Crystal record: La3Y2Sc4Ga6 (F222)

La3Y2Sc4Ga6 was modelled from LaSc2Ga2 (I4/mmm) by replacing 33.3% of the Sc by Y in an ordered pattern.

We optimised the atoms and lattice with plane-wave r2SCAN in VASP, keeping the symmetry. For comparison we relaxed it with PBEsol (VASP) and the machine-learned potential PET-MAD-S 1.6.

Computing times, on virtual CPUs of a shared Intel Xeon server
Method | k-points | One run
r2SCAN (VASP) | 6×6×6 | 12 min on 16 CPUs
PBEsol (VASP) | 6×6×6 | 3.2 min on 16 CPUs
PET-MAD-S 1.6 | n/a | under 1 s on 1 CPU
One run is the wall time to compute the 15-atom cell from scratch, at fixed geometry with those k-points, plus any analysis of its bands, orbitals and charges, which differs between methods.

The density of states is a broadened average over interpolated bands, and can be 20% or more from the value at the Fermi level itself.

{"space_group": "F222 (No. 22)", "abc_angstrom": [6.369, 12.488, 19.105], "angles": [90, 90, 90], "sites": [["Y", "8h", 0.25, 0.25, 0.5826], ["Sc", "4c", 0.25, 0.25, 0.25], ["Sc", "8h", 0.25, 0.25, 0.0865], ["Sc", "4d", 0.25, 0.25, 0.75], ["Ga", "8f", 0, 0.4012, 0], ["Ga", "16k", 0.0048, 0.1003, 0.1691], ["La", "4a", 0, 0, 0], ["La", "8g", 0, 0, 0.3327]]}

Property | Method and value
Formation energy (eV/atom) | r2SCAN gives −0.557, PBEsol gives −0.477, PET-MAD-S 1.6 gives −0.548
Volume per atom (Å³) | r2SCAN gives 25.32, PBEsol gives 24.34, PET-MAD-S 1.6 gives 25.21
Bulk modulus (GPa) | PET-MAD-S 1.6 gives 59
Density of states within 0.4 eV of E_F (states/eV per atom) | r2SCAN gives 0.89, PBEsol gives 1.04

It has no band gap in r2SCAN. PBEsol in the program GPAW has no result, as it didn't converge within the allowed steps.

At 0 K, PET-MAD-S 1.6 finds no imaginary vibration in a supercell of 60 atoms. Its r2SCAN energy of mixing from LaSc2Ga2 and LaY2Ga2 in the I4/mmm structure is +10 meV/atom.